Relaxed structures: Co2NiAl4

Films of Co2NiAl4 with (11-20) faces were cut to different thicknesses. Each has the bulk's composition, and bare surfaces. The in-plane lattice was held at the bulk's, and all atoms relaxed.

Co2NiAl4 (R3m), spin-polarized, relaxed in PBEsol:
{"group": "R3m", "cell": {"a": 2.719, "c": 41.276}, "sites": [["Al", "3a", 0, 0, 0.1381], ["Al", "3a", 0, 0, 0.2869], ["Al", "3a", 0, 0, 0.7124], ["Al", "3a", 0, 0, 0.8626], ["Co", "3a", 0, 0, 0.5741], ["Co", "3a", 0, 0, 0.9999], ["Ni", "3a", 0, 0, 0.4259]]}

The (11-20) surface of Co2NiAl4 (R3m), 4.1 Å film, spin-polarized, relaxed in r2SCAN:
21
Lattice="14.0599 0.0267 0 -0.5325 4.6694 0 0 0 15.7175" pbc="T T F"
Al 8.075 1.826 6.357
Al 5.588 2.909 6.392
Al 1.866 1.019 6.461
Al 11.592 3.678 6.47
Ni 10.044 0.363 6.606
Co 13.737 2.321 6.721
Co 3.495 4.314 6.708
Co 14.02 0.049 7.859
Al 5.944 0.662 7.859
Al 11.788 1.323 7.859
Co 3.756 1.974 7.859
Ni 9.77 2.712 7.859
Al 1.569 3.337 7.859
Al 7.751 4.097 7.859
Co 13.737 2.321 8.996
Co 3.495 4.314 9.009
Ni 10.044 0.363 9.112
Al 11.592 3.678 9.248
Al 1.866 1.019 9.256
Al 5.588 2.909 9.325
Al 8.075 1.826 9.361

The (11-20) surface of Co2NiAl4 (R3m), 4.1 Å film, spin-polarized, relaxed in PBEsol:
21
Lattice="13.848 -0.0005 0 -0.5335 4.6784 0 0 0 15.7175" pbc="T T F"
Al 7.966 1.826 6.339
Al 5.399 2.923 6.392
Al 1.835 0.998 6.519
Al 11.492 3.666 6.482
Ni 9.901 0.315 6.613
Co 13.539 2.261 6.767
Co 3.417 4.361 6.77
Al 5.807 0.731 7.859
Al 11.65 1.262 7.859
Co 3.657 2.022 7.859
Ni 9.657 2.694 7.859
Al 1.54 3.326 7.859
Al 7.595 4.081 7.859
Co 13.305 4.638 7.859
Co 3.417 4.361 8.947
Co 13.539 2.261 8.951
Ni 9.901 0.315 9.104
Al 1.835 0.998 9.198
Al 11.492 3.666 9.236
Al 5.399 2.923 9.325
Al 7.966 1.826 9.379

The (11-20) surface of Co2NiAl4 (R3m), 5.4 Å film, spin-polarized, relaxed in r2SCAN:
28
Lattice="14.0599 0.0267 0 -0.5325 4.6694 0 0 0 17.0762" pbc="T T F"
Al 8.047 1.762 6.344
Al 5.592 2.932 6.374
Al 11.573 3.684 6.447
Al 1.863 1.013 6.478
Ni 10.068 0.373 6.695
Co 3.501 4.334 6.829
Co 13.737 2.346 6.906
Co 3.76 2.006 7.748
Ni 9.769 2.691 7.735
Co 13.485 4.676 7.739
Al 7.759 4.067 7.806
Al 5.914 0.689 7.855
Al 11.812 1.313 7.881
Al 1.605 3.347 7.876
Al 1.872 1.013 9.2
Al 5.647 3.024 9.221
Al 11.546 3.648 9.195
Ni 10.036 0.356 9.341
Al 8.025 1.732 9.27
Co 13.752 2.341 9.337
Co 3.494 4.341 9.328
Co 3.767 2 10.248
Co 13.471 4.681 10.17
Ni 9.801 2.708 10.382
Al 11.839 1.349 10.629
Al 1.597 3.347 10.599
Al 5.858 0.597 10.702
Al 7.781 4.097 10.732

The (11-20) surface of Co2NiAl4 (R3m), 5.4 Å film, spin-polarized, relaxed in PBEsol:
28
Lattice="13.848 -0.0005 0 -0.5335 4.6784 0 0 0 17.0762" pbc="T T F"
Al 7.937 1.748 6.323
Al 5.354 2.936 6.336
Al 11.509 3.645 6.44
Al 1.823 1.018 6.468
Ni 9.955 0.339 6.716
Co 3.383 4.356 6.827
Co 13.567 2.313 6.907
Ni 9.655 2.68 7.737
Al 5.727 0.698 7.839
Co 3.652 2.013 7.777
Al 7.624 4.052 7.802
Co 13.311 4.657 7.762
Al 11.722 1.277 7.875
Al 1.565 3.352 7.871
Al 1.832 1.013 9.205
Al 5.46 3.037 9.238
Al 11.456 3.616 9.202
Ni 9.922 0.341 9.339
Al 7.891 1.713 9.274
Co 13.577 2.318 9.314
Co 3.386 4.352 9.299
Co 3.65 2.017 10.249
Co 13.3 4.652 10.17
Ni 9.688 2.678 10.36
Al 11.776 1.305 10.637
Al 1.556 3.357 10.608
Al 5.621 0.597 10.74
Al 7.67 4.088 10.754

The (11-20) surface of Co2NiAl4 (R3m), 6.8 Å film, spin-polarized, relaxed in r2SCAN:
35
Lattice="14.0599 0.0267 0 -0.5325 4.6694 0 0 0 18.435" pbc="T T F"
Al 8.104 1.751 6.374
Al 5.559 2.949 6.423
Al 1.844 1.014 6.459
Al 11.588 3.693 6.456
Ni 10.066 0.357 6.682
Co 13.74 2.359 6.844
Co 3.482 4.353 6.79
Co 14.023 0.035 7.777
Al 5.924 0.687 7.819
Al 11.817 1.334 7.842
Co 3.738 1.977 7.771
Ni 9.797 2.708 7.808
Al 7.735 4.032 7.783
Al 1.602 3.341 7.855
Ni 10.053 0.31 9.217
Al 1.866 1.002 9.217
Al 8.069 1.707 9.217
Co 13.766 2.31 9.217
Al 5.507 2.999 9.217
Al 11.644 3.681 9.217
Co 3.474 4.39 9.217
Al 5.924 0.687 10.616
Al 11.817 1.334 10.593
Ni 9.797 2.708 10.627
Al 1.602 3.341 10.58
Co 14.023 0.035 10.658
Co 3.738 1.977 10.664
Al 7.735 4.032 10.652
Co 13.74 2.359 11.591
Co 3.482 4.353 11.645
Ni 10.066 0.357 11.753
Al 1.844 1.014 11.976
Al 5.559 2.949 12.012
Al 11.588 3.693 11.979
Al 8.104 1.751 12.061

The (11-20) surface of Co2NiAl4 (R3m), 6.8 Å film, spin-polarized, relaxed in PBEsol:
35
Lattice="13.848 -0.0005 0 -0.5335 4.6784 0 0 0 18.435" pbc="T T F"
Al 7.983 1.718 6.359
Al 5.331 2.992 6.415
Al 1.797 1.01 6.508
Al 11.515 3.649 6.466
Ni 9.951 0.299 6.691
Co 3.371 4.417 6.825
Co 13.563 2.313 6.877
Al 5.775 0.74 7.806
Al 11.709 1.265 7.844
Co 3.639 2.004 7.836
Ni 9.678 2.674 7.789
Al 7.593 4.006 7.774
Al 1.578 3.351 7.858
Co 13.308 4.648 7.869
Ni 9.916 0.276 9.217
Al 1.822 1.01 9.217
Al 7.958 1.686 9.217
Co 13.567 2.306 9.217
Al 5.366 3.044 9.217
Al 11.486 3.624 9.217
Co 3.396 4.419 9.217
Al 5.775 0.74 10.629
Al 11.709 1.265 10.591
Co 3.639 2.004 10.599
Ni 9.678 2.674 10.646
Al 1.578 3.351 10.577
Co 13.308 4.648 10.566
Al 7.593 4.006 10.661
Co 13.563 2.313 11.558
Co 3.371 4.417 11.61
Ni 9.951 0.299 11.744
Al 1.797 1.01 11.927
Al 5.331 2.992 12.02
Al 11.515 3.649 11.969
Al 7.983 1.718 12.076
